Relaxed structures: PbHgSeTe

Biaxial strain was applied to PbHgSeTe in the (0001) plane. Positive strain is tensile. Indices refer to the conventional cell of the ordered crystal (P63mc). The atoms and the rest of the lattice relaxed, so that the only stress is the imposed one.

PbHgSeTe (P63mc), +0.8% biaxial strain in the (0001) plane, relaxed in PBE+D3(BJ) (Quantum ESPRESSO):
{"group": "P6_3mc", "cell": {"a": 4.431, "c": 16.685}, "sites": [["Hg", "2b", "1/3", "2/3", 0.3594], ["Pb", "2b", "1/3", "2/3", 0.1722], ["Se", "2b", "1/3", "2/3", 0.8923], ["Te", "2b", "1/3", "2/3", 0.5761]]}

PbHgSeTe (P63mc), +1.6% biaxial strain in the (0001) plane, relaxed in PBE+D3(BJ) (Quantum ESPRESSO):
{"group": "P6_3mc", "cell": {"a": 4.466, "c": 16.578}, "sites": [["Hg", "2b", "1/3", "2/3", 0.3615], ["Pb", "2b", "1/3", "2/3", 0.1719], ["Se", "2b", "1/3", "2/3", 0.8905], ["Te", "2b", "1/3", "2/3", 0.5761]]}

PbHgSeTe (P63mc), +2.4% biaxial strain in the (0001) plane, relaxed in PBE+D3(BJ) (Quantum ESPRESSO):
{"group": "P6_3mc", "cell": {"a": 4.501, "c": 16.465}, "sites": [["Hg", "2b", "1/3", "2/3", 0.3647], ["Pb", "2b", "1/3", "2/3", 0.1715], ["Se", "2b", "1/3", "2/3", 0.8878], ["Te", "2b", "1/3", "2/3", 0.576]]}

PbHgSeTe (P63mc), +2.4% biaxial strain in the (0001) plane, other dimensions held, relaxed in PBE+D3(BJ) (Quantum ESPRESSO):
{"group": "P6_3mc", "cell": {"a": 4.501, "c": 16.787}, "sites": [["Hg", "2b", "1/3", "2/3", 0.3677], ["Pb", "2b", "1/3", "2/3", 0.1704], ["Se", "2b", "1/3", "2/3", 0.8863], ["Te", "2b", "1/3", "2/3", 0.5755]]}
